Crystal record: LaLu3S8 (P1)

This crystal was modelled from YS2 (C2/m) by replacing 75% of the Y by Sc in an ordered pattern, then replacing Sc by Lu, then replacing Y by La.

How was it computed?
Structure relaxed by r2SCAN in our DFT code. Also run on that structure: the hybrid HSE06 (VASP). Relaxed separately: PBEsol (our DFT code).

Computing times, on virtual CPUs of a shared AMD EPYC server
Method | k-points | One run
r2SCAN (our DFT code) | 6×4×4 | 2.1 min on 2 CPUs
PBEsol (our DFT code) | 6×4×4 | 2.4 min on 1 CPU
r2SCAN+rVV10 (our DFT code) | 6×4×4 | 2 min on 1 CPU
DSH (our DFT code) | 3×2×2 | 2.9 min on 1 CPU
HSE06 (VASP) | 3×2×2 | not given
One run is the wall time to compute the 12-atom cell from scratch, at fixed geometry with those k-points, plus any analysis of its bands, orbitals and charges, which differs between methods. One run of DSH (our DFT code) leaves out the run for its permittivity. Semilocal runs correct the energies, forces and stresses of HSE06 (VASP) for a coarse k-mesh, and a single run's time leaves them out.

The formation energy's elemental references include the S8 molecule. The HSE06 k-mesh is coarse, which can put its gap about 0.05 eV off.

Where are the atoms?
data_LaLu3S8
_symmetry_space_group_name_H-M 'P1'
_symmetry_Int_Tables_number 1
_cell_length_a 4.883
_cell_length_b 7.8
_cell_length_c 8.449
_cell_angle_alpha 62.69
_cell_angle_beta 73.67
_cell_angle_gamma 81.8
loop_
_atom_site_label
_atom_site_fract_x
_atom_site_fract_y
_atom_site_fract_z
S1 0.7811 0.6528 0.8398
S2 0.29 0.1437 0.8396
S3 0.2265 0.343 0.1415
S4 0.7164 0.8755 0.145
S5 0.3191 0.9204 0.5441
S6 0.8048 0.4177 0.5684
S7 0.7025 0.0576 0.4618
S8 0.162 0.5881 0.463
Lu1 0.1579 0.9802 0.2157
La1 0.6528 0.4756 0.2281
Lu2 0.8492 0.0211 0.7769
Lu3 0.3377 0.5242 0.7762

What does the calculation predict?
Method | Band gap (eV) | Formation energy (eV/atom) | Volume per atom (Å³) | Mean static permittivity
r2SCAN | 2.14 | −1.970 | 22.86 | 11.9
HSE06 | 2.82 | n/a | n/a | n/a
PBEsol | 1.65 | −1.749 | 22.05 | 12.9

In r2SCAN the gap is indirect; the valence edge is mainly S p; the conduction edge is mainly Lu d and S p. VdW-DF2 in the program VASP disagrees on the volume per atom, giving 24.63 Å³.

What is known of its stability?
At 0 K, r2SCAN finds no imaginary vibration at the zone centre.